Relaxed structures: MgMn4O6

In MgMn4O6, one Mn atom in 12 (site 1 of 2) was replaced by Cr, Fe or Ru. All runs used one cell of 33 atoms, in which the atoms and the lattice relaxed.

MgMn4O6 (P-1), spin-polarized, relaxed in PBEsol:
{"group": "P-1", "cell": {"a": 4.962, "b": 5.254, "c": 5.68, "alpha": 90.36, "beta": 115.82, "gamma": 114.89}, "sites": [["Mg", "1g", 0, 0.5, 0.5], ["Mn", "2i", 0.2741, 0.1327, 0.3516], ["Mn", "2i", 0.3861, 0.7018, 0.0496], ["O", "2i", 0.1598, 0.8696, 0.7848], ["O", "2i", 0.2553, 0.7496, 0.3014], ["O", "2i", 0.4575, 0.5558, 0.7778]]}

Cr substituting for Mn (site 1 of 2) in MgMn4O6 (P-1), 1 in 12, spin-polarized, relaxed in PBEsol:
33
Lattice="-0.3423 3.4745 4.8639 0.0505 -5.9856 5.0069 7.2642 4.6614 -0.231" pbc="T T T"
Mn 4.761 3.211 0.056
O 1.632 0.359 1.01
O 3.888 1.874 1.209
O 6.224 3.173 1.221
Mn 7.067 4.968 1.446
Mg 0.052 -2.888 2.508
Mg 2.311 1.682 2.467
Cr 4.78 3.288 2.58
O 5.752 4.856 3.167
Mn 2.711 -1.377 3.475
O 5.755 1.883 3.547
O 3.168 0.425 3.81
O 0.782 1.685 3.801
Mn 5.066 0.065 3.86
O 3.263 3.194 3.921
O 0.834 -1.595 3.974
Mn -0.1 0.194 4.627
Mn 7.06 1.964 4.986
Mn 2.215 1.882 5.134
O 6.068 0.496 5.724
O 6.272 3.815 5.721
Mn 4.387 3.497 5.789
O 1.202 0.546 6.021
O 3.9 -1.424 6.394
O 1.144 -2.87 6.495
O 3.444 1.928 6.497
Mn 2.028 -1.104 6.755
Mg 4.613 0.353 7.122
Mn -0.121 -2.677 8.139
O 0.762 -0.925 8.427
O 3.125 0.282 8.648
O 5.367 1.688 8.586
Mn 2.17 -1.038 9.622

Fe substituting for Mn (site 1 of 2) in MgMn4O6 (P-1), 1 in 12, spin-polarized, relaxed in PBEsol:
33
Lattice="-0.2057 3.5746 4.9682 0.1919 -5.9427 4.975 7.2322 4.6856 0.0479" pbc="T T T"
Mn 4.736 3.233 0.273
O 1.633 0.336 1.083
O 3.825 1.789 1.104
O 6.09 3.139 1.56
Mn 7.055 4.88 1.799
Mg 2.382 1.77 2.496
Mg 7.324 1.72 2.556
Mn 2.658 -1.416 3.233
Fe 4.927 3.31 3.214
O 3.574 0.337 3.492
O 5.808 5.009 3.539
O 0.845 -1.535 3.9
O 0.928 1.735 3.878
O 3.171 3.19 3.891
O 5.847 1.752 3.952
Mn -0.014 0.282 4.72
Mn 4.948 0.256 4.747
Mn 2.298 2.076 5.232
Mn 7.221 2.047 5.292
O 4.094 -0.864 6.062
O 6.308 0.572 6.108
O 1.35 0.665 6.091
O 6.398 3.865 6.148
O 1.395 -2.747 6.472
O 3.672 1.976 6.484
Mn 2.282 -0.986 6.737
Mn 4.566 3.728 6.727
Mg 4.847 0.536 7.485
Mn 0.168 -2.578 8.185
O 1.067 -0.827 8.465
O 3.381 0.508 8.856
O 5.591 1.954 8.903
Mn 2.448 -0.916 9.709

Ru substituting for Mn (site 1 of 2) in MgMn4O6 (P-1), 1 in 12, spin-polarized, relaxed in PBEsol:
33
Lattice="-0.1846 3.1934 4.7963 0.1487 -5.822 5.1599 7.5626 4.4885 -0.138" pbc="T T T"
Mn 5.041 2.972 0.212
O 1.855 0.118 1.059
O 6.55 3.124 1.398
O 4.33 1.717 1.464
Mn 0.011 0.289 1.705
Mg 7.634 1.63 2.405
Mg 2.552 1.559 2.453
Ru 5.043 3.142 2.787
Mn 2.811 -1.399 3.436
O 0.695 1.327 3.355
O 6.144 1.69 3.83
O 5.742 4.835 3.757
O 0.933 -1.609 3.923
O 3.267 3.062 3.873
O 3.28 0.421 4.013
Mn 5.162 0.121 4.458
Mn -0.066 0.118 4.593
Mn 2.516 1.726 5.172
Mn 0.056 -2.694 5.259
Mn 4.843 3.1 5.618
O 6.737 3.509 5.841
O 1.373 0.417 5.91
O 1.764 -3.118 6.056
O 6.633 0.588 6.266
O 4.296 -1.444 6.493
Mn 2.3 -1.262 6.575
O 3.895 1.704 6.631
Mg 4.984 0.235 7.452
Mn 7.422 1.705 7.955
O 1.032 -1.238 8.182
O 5.753 1.572 8.928
O 3.526 0.146 8.959
Mn 2.39 -1.215 9.653
